Monoclinic CaTi2O5 from first principles

This crystal was built from BaTi2O5 (C2) by replacing Ba by Ca.

How was it computed?
We optimised the atoms and lattice with plane-wave HSE06, keeping the symmetry. For comparison we relaxed it with r2SCAN and the machine-learned potential MACE-MPA-0.

Computing times, on virtual CPUs of a shared Intel Xeon server
Method | k-points | One run
HSE06 | 4×4×2 | 3 min on 2 CPUs
r2SCAN | 5×5×2 | 2.5 min on 1 CPU
r2SCAN+rVV10 | 5×5×2 | 2.5 min on 1 CPU
Hartree-Fock | 4×4×2 | 4.7 min on 8 CPUs
MACE-MPA-0 | n/a | under 1 s on 1 CPU
One run is the wall time to compute the 24-atom cell from scratch, at fixed geometry with those k-points, plus any analysis of its bands, orbitals and charges, which differs between methods. Semilocal runs correct the energies, forces and stresses of HSE06 and Hartree-Fock for a coarse k-mesh, and a single run's time leaves them out.

The HSE06 k-mesh is coarse, which can put its gap about 0.05 eV off.

Where are the atoms?
data_CaTi2O5
_symmetry_space_group_name_H-M 'C2'
_symmetry_Int_Tables_number 5
_cell_length_a 16.833
_cell_length_b 3.781
_cell_length_c 9.079
_cell_angle_alpha 90
_cell_angle_beta 100.67
_cell_angle_gamma 90
loop_
_atom_site_label
_atom_site_fract_x
_atom_site_fract_y
_atom_site_fract_z
O1 0 0.5075 0.5
O2 0.0441 0.0102 0.7185
O3 0.0454 0.5092 0.1789
O4 0.3864 0.0091 0.0645
O5 0.3438 0.0073 0.3234
O6 0.1706 0.0083 0.1658
O7 0.305 0.0068 0.6119
O8 0.2622 0.509 0.106
Ti1 0.0399 0.4855 0.7052
Ti2 0.1552 0.5079 0.1921
Ti3 0.2931 0.0097 0.1288
Ca1 0 0.0009 0
Ca2 0.1618 0.0053 0.5241

What is known of its stability?
At 0 K, HSE06 finds it unstable, with imaginary vibration at the zone centre (down to 85i cm⁻¹).

What does the calculation predict?
Property | Method and value
Band gap (eV) | HSE06 gives 3.73, r2SCAN gives 2.52
Formation energy (eV/atom) | HSE06 gives −3.229, r2SCAN gives −3.369, MACE-MPA-0 gives −3.241
Volume per atom (Å³) | HSE06 gives 11.83, r2SCAN gives 11.87, MACE-MPA-0 gives 12.25
Harmonic-mean electron mass (m_e) | r2SCAN gives 1.155

In HSE06 the gap is indirect. Hartree-Fock typically makes a semiconductor's gap 5.9 eV too wide. Hartree-Fock in a DFT program disagrees on the band gap, giving 12.59 eV.